Relaxed structures: ScBN2

Biaxial strain was applied to ScBN2 in the (001) plane. Positive strain is tensile. Indices refer to the conventional cell of the ordered crystal (Cm). The atoms and the rest of the lattice relaxed, so that the only stress is the imposed one.

ScBN2 (Cm), relaxed in PBE (VASP):
{"group": "Cm", "cell": {"a": 14.897, "b": 2.877, "c": 5.775, "beta": 108.38}, "sites": [["B", "2a", 0.0431, 0.5, 0.7225], ["B", "2a", 0.4025, 0, 0.0682], ["B", "2a", 0.4294, 0.5, 0.8158], ["N", "2a", 0.1327, 0.5, 0.9083], ["N", "2a", 0.187, 0.5, 0.4607], ["N", "2a", 0.3187, 0, 0.1536], ["N", "2a", 0.3682, 0, 0.7608], ["N", "2a", 0.4622, 0.5, 0.0935], ["N", "2a", 0.493, 0.5, 0.651], ["Sc", "2a", 0.1186, 0, 0.1909], ["Sc", "2a", 0.2176, 0, 0.7703], ["Sc", "2a", 0.327, 0.5, 0.4042]]}

ScBN2 (Cm), -2% biaxial strain in the (001) plane, relaxed in PBE (VASP):
{"group": "Cm", "cell": {"a": 14.594, "b": 2.82, "c": 5.817, "beta": 106.8}, "sites": [["B", "2a", 0.0707, 0, 0.1868], ["B", "2a", 0.0983, 0.5, 0.9318], ["B", "2a", 0.4555, 0, 0.2791], ["N", "2a", 0.0053, 0, 0.3548], ["N", "2a", 0.0384, 0, 0.9115], ["N", "2a", 0.1321, 0.5, 0.2405], ["N", "2a", 0.1842, 0.5, 0.8467], ["N", "2a", 0.3132, 0, 0.5352], ["N", "2a", 0.3686, 0, 0.0875], ["Sc", "2a", 0.1709, 0, 0.593], ["Sc", "2a", 0.2832, 0.5, 0.2293], ["Sc", "2a", 0.3797, 0.5, 0.8038]]}

ScBN2 (Cm), -1% biaxial strain in the (001) plane, relaxed in PBE (VASP):
{"group": "Cm", "cell": {"a": 14.743, "b": 2.849, "c": 5.794, "beta": 107.53}, "sites": [["B", "2a", 0.0439, 0.5, 0.7217], ["B", "2a", 0.4021, 0, 0.0677], ["B", "2a", 0.4294, 0.5, 0.814], ["N", "2a", 0.132, 0.5, 0.9111], ["N", "2a", 0.1868, 0.5, 0.4633], ["N", "2a", 0.3173, 0, 0.1533], ["N", "2a", 0.3681, 0, 0.7599], ["N", "2a", 0.4619, 0.5, 0.0905], ["N", "2a", 0.494, 0.5, 0.6476], ["Sc", "2a", 0.1194, 0, 0.1942], ["Sc", "2a", 0.2172, 0, 0.771], ["Sc", "2a", 0.328, 0.5, 0.4056]]}

ScBN2 (Cm), +1% biaxial strain in the (001) plane, relaxed in PBE (VASP):
{"group": "Cm", "cell": {"a": 15.044, "b": 2.906, "c": 5.756, "beta": 109.21}, "sites": [["B", "2a", 0.0425, 0.5, 0.7234], ["B", "2a", 0.4029, 0, 0.069], ["B", "2a", 0.4294, 0.5, 0.8177], ["N", "2a", 0.1334, 0.5, 0.9053], ["N", "2a", 0.187, 0.5, 0.4579], ["N", "2a", 0.3201, 0, 0.1542], ["N", "2a", 0.3683, 0, 0.7615], ["N", "2a", 0.4624, 0.5, 0.0967], ["N", "2a", 0.4922, 0.5, 0.655], ["Sc", "2a", 0.1179, 0, 0.1871], ["Sc", "2a", 0.218, 0, 0.7693], ["Sc", "2a", 0.326, 0.5, 0.4029]]}

ScBN2 (Cm), +2% biaxial strain in the (001) plane, relaxed in PBE (VASP):
{"group": "Cm", "cell": {"a": 15.196, "b": 2.935, "c": 5.737, "beta": 110.15}, "sites": [["B", "2a", 0.042, 0.5, 0.7245], ["B", "2a", 0.4032, 0, 0.0705], ["B", "2a", 0.4292, 0.5, 0.8203], ["N", "2a", 0.1344, 0.5, 0.9011], ["N", "2a", 0.187, 0.5, 0.4539], ["N", "2a", 0.3214, 0, 0.1551], ["N", "2a", 0.3683, 0, 0.7623], ["N", "2a", 0.4626, 0.5, 0.1008], ["N", "2a", 0.4917, 0.5, 0.6607], ["Sc", "2a", 0.117, 0, 0.1819], ["Sc", "2a", 0.2184, 0, 0.7677], ["Sc", "2a", 0.3249, 0.5, 0.4014]]}

ScBN2 (Cm), +2% biaxial strain in the (001) plane, other dimensions held, relaxed in PBE (VASP):
{"group": "Cm", "cell": {"a": 15.192, "b": 2.935, "c": 5.786, "beta": 108.68}, "sites": [["B", "2a", 0.0429, 0.5, 0.7271], ["B", "2a", 0.4018, 0, 0.0664], ["B", "2a", 0.4293, 0.5, 0.8178], ["N", "2a", 0.1332, 0.5, 0.9042], ["N", "2a", 0.1874, 0.5, 0.4564], ["N", "2a", 0.32, 0, 0.1545], ["N", "2a", 0.3682, 0, 0.762], ["N", "2a", 0.4613, 0.5, 0.0944], ["N", "2a", 0.4929, 0.5, 0.6595], ["Sc", "2a", 0.1181, 0, 0.1876], ["Sc", "2a", 0.2181, 0, 0.7681], ["Sc", "2a", 0.3267, 0.5, 0.4021]]}
